Y8NiIn3 (P63mc)

The starting structure is that of Y8CoIn3 (P63mc), with Co replaced by Ni.

Method
VASP relaxed the atoms and the lattice in PBE, with PBE PAW potentials (Ni_pv, Y_sv, In_d), a 520 eV cutoff, Gaussian smearing of 0.1 eV and 3×3×4 k-points along the computed cell's own vectors. The spins are collinear and spin–orbit coupling is left out, so no moment has an orbital part. An atom's moment is the part within a sphere round it, so the atoms' moments needn't add up to the cell's.

Computing times, on virtual CPUs of a shared Intel Xeon server
Method | k-points | Work | Runs | Total CPU time
PBE (VASP) | 3×3×4 | 1 cell of 24 atoms, relaxed | 3 | 4.2 h
A total includes any relaxation, mostly from another method's geometry, and further runs for band edges, spin states, other properties or references, whose cells and meshes can differ.

The PBE formation energy is against the pure elements, each relaxed by the same method, and has no fitted corrections. In a test on known compounds, such values lay typically 0.05 eV per atom from measured enthalpies, and over 0.18 in one case of ten. It doesn't show whether the crystal is stable against other compounds.

Results
Net spin moment of the 24-atom cell: PBE gives 0.00 μB
Formation energy: PBE gives −0.398 eV/atom
Volume: PBE gives 27.57 Å³ per atom

In PBE the state given has no atom with a moment of 0.1 μB or more, and no gap or one of under 0.1 eV. Its spins started with sizes of 1.5 μB on Ni. The crystal was first relaxed from a start with parallel spins, and one other pattern of signs was then tried at that geometry. That ended with much the same moments as the first. An order that wasn't tried may lie lower. The relaxation kept the symmetry of the atoms and their starting spins. Any distortions of under 0.02 Å were then averaged out.

Structure
The crystal is hexagonal, P63mc (No. 186), with a = 10.465 Å, c = 6.976 Å. These and the sites are of the conventional cell, and the computed one has 24 atoms.

Element | Site | Position | Spin moment in PBE (μB)
Ni | 2b | 2/3, 1/3, 0.2074 | 0.00
Y | 6c | 0.0659, 0.5330, 0.4801 | 0.00
Y | 6c | 0.3528, 0.1764, 0.2723 | 0.00
Y | 2b | 1/3, 2/3, 0.0940 | 0.00
Y | 2a | 0, 0, 0.4981 | 0.00
In | 6c | 0.1635, 0.3269, 0.2385 | 0.00